Trigonal CsNbI6 from first principles

This crystal was derived from CsNbCl6 (R-3m) by replacing Cl by I.

Structure relaxed by r2SCAN in our DFT code. Relaxed separately: the hybrid HSE06 (VASP) and PBEsol (our DFT code).

Computing times, on virtual CPUs of a shared AMD EPYC server
Method | k-points | One run
r2SCAN (our DFT code) | 5×5×5 | 81 s on 1 CPU
PBEsol (our DFT code) | 5×5×5 | 40 s on 1 CPU
SCAN+rVV10 (VASP) | 5×5×5 | not given
r2SCAN+D3(BJ) (our DFT code) | 5×5×5 | 54 s on 1 CPU
DD-r2SCANH (VASP) | 3×3×3 | not given
HSE06 (VASP) | 3×3×3 | not given
PBEsol+DMFT (w2dynamics) | 6×6×6 | not given
One run is the wall time to compute the 8-atom cell from scratch, at fixed geometry with those k-points, plus any analysis of its bands, orbitals and charges, which differs between methods. One run of DD-r2SCANH (VASP) leaves out the run for its permittivity. Semilocal runs correct the energies, forces and stresses of HSE06 (VASP) for a coarse k-mesh, and a single run's time leaves them out. DMFT's k-points and times are for primitive cells, which can have fewer atoms, and one run covers its bands and all the iterations of its loop.

A machine-learned potential finds that this structure, once disturbed, distorts and gains at least 31 meV per atom. Spin-orbit coupling is left out of the properties listed below, though the crystal holds I. The formation energy's elemental references include the I2 molecule. The HSE06 k-mesh is coarse, which can put its gap about 0.05 eV off.

data_CsNbI6
_symmetry_space_group_name_H-M 'R-3m'
_symmetry_Int_Tables_number 166
_cell_length_a 8
_cell_length_b 8
_cell_length_c 21.71
_cell_angle_alpha 90
_cell_angle_beta 90
_cell_angle_gamma 120
loop_
_atom_site_label
_atom_site_fract_x
_atom_site_fract_y
_atom_site_fract_z
I1 0.0068 0.5034 0.0931
Nb1 0 0 0.5
Cs1 0 0 0

Nb has 6 I at 2.77 Å.

At 0 K, r2SCAN finds a vibration that is very soft or unstable.

Property | Method and value
Band gap (eV) | r2SCAN gives 0.74, HSE06 gives 1.33, PBEsol gives 0.41
Formation energy (eV/atom) | r2SCAN gives −0.997, HSE06 gives −0.877, PBEsol gives −0.900
Volume per atom (Å³) | r2SCAN gives 50.14, HSE06 gives 51.36, PBEsol gives 46.16
Harmonic-mean electron mass (m_e) | r2SCAN gives 0.588, PBEsol gives 0.370
Harmonic-mean hole mass (m_e) | r2SCAN gives 1.54, PBEsol gives 1.30
Highest TO phonon at Γ (cm⁻¹) | r2SCAN gives 180, PBEsol gives 178

In r2SCAN the gap is indirect; the valence edge is mainly I p; the conduction edge is mainly Nb d. Dynamical mean-field theory (PBEsol+DMFT in w2dynamics; U = 3.1 eV and J = 0.48 eV on Nb d; a static U of 3 eV on I p) describes the paramagnet at 600 K. Such results depend on U and J, and a gap is typically 0.6 eV off. The paramagnet is an insulator, whose states are 1% Nb d just below the gap and 69% just above. It has a gap of about 0.7 eV and no large unscreened d moment.